Relaxed structures: In2Ga2SiO8

In In2Ga2SiO8, every In atom was replaced by Al or Sc. Each began in the structure of In2Ga2SiO8, and the atoms and the lattice relaxed within its symmetry.

In2Ga2SiO8 (C2/m), unstable to distortion according to a learned potential, relaxed in PBE (VASP):
{"group": "C2/m", "cell": {"a": 13.155, "b": 3.128, "c": 9.781, "beta": 126.25}, "sites": [["Ga", "4i", 0.0329, 0.5, 0.7254], ["In", "4i", 0.2393, 0, 0.6507], ["O", "4i", 0.0416, 0.5, 0.9216], ["O", "4i", 0.1017, 0, 0.7084], ["O", "4i", 0.142, 0.5, 0.4583], ["O", "4i", 0.1499, 0, 0.1838], ["Si", "2a", 0, 0, 0]]}

In2Ga2SiO8 (C2/m), unstable to distortion according to a learned potential, relaxed in PBEsol (SIESTA):
{"group": "C2/m", "cell": {"a": 13.014, "b": 3.118, "c": 9.71, "beta": 125.93}, "sites": [["Ga", "4i", 0.0325, 0.5, 0.7257], ["In", "4i", 0.2392, 0, 0.6493], ["O", "4i", 0.0451, 0.5, 0.9254], ["O", "4i", 0.1011, 0, 0.7067], ["O", "4i", 0.1425, 0.5, 0.4573], ["O", "4i", 0.149, 0, 0.1868], ["Si", "2a", 0, 0, 0]]}

Al2Ga2SiO8 (C2/m), relaxed in PBEsol (SIESTA):
{"group": "C2/m", "cell": {"a": 11.977, "b": 2.907, "c": 9.213, "beta": 125.9}, "sites": [["Al", "4i", 0.2462, 0, 0.6398], ["Ga", "4i", 0.0411, 0.5, 0.7222], ["O", "4i", 0.0656, 0.5, 0.9407], ["O", "4i", 0.1212, 0, 0.6988], ["O", "4i", 0.149, 0.5, 0.466], ["O", "4i", 0.151, 0, 0.2156], ["Si", "2a", 0, 0, 0]]}

Sc2Ga2SiO8 (C2/m), unstable to distortion according to a learned potential, relaxed in PBE (VASP):
{"group": "C2/m", "cell": {"a": 12.887, "b": 3.074, "c": 9.655, "beta": 126.0}, "sites": [["Ga", "4i", 0.0328, 0.5, 0.7232], ["O", "4i", 0.0486, 0.5, 0.9271], ["O", "4i", 0.1052, 0, 0.7043], ["O", "4i", 0.1443, 0.5, 0.4602], ["O", "4i", 0.1489, 0, 0.1932], ["Sc", "4i", 0.2406, 0, 0.648], ["Si", "2a", 0, 0, 0]]}

Sc2Ga2SiO8 (C2/m), unstable to distortion according to a learned potential, relaxed in PBEsol (SIESTA):
{"group": "C2/m", "cell": {"a": 12.71, "b": 3.049, "c": 9.566, "beta": 125.83}, "sites": [["Ga", "4i", 0.0325, 0.5, 0.7243], ["O", "4i", 0.0549, 0.5, 0.9338], ["O", "4i", 0.1054, 0, 0.7031], ["O", "4i", 0.1451, 0.5, 0.4606], ["O", "4i", 0.147, 0, 0.1986], ["Sc", "4i", 0.2399, 0, 0.6463], ["Si", "2a", 0, 0, 0]]}
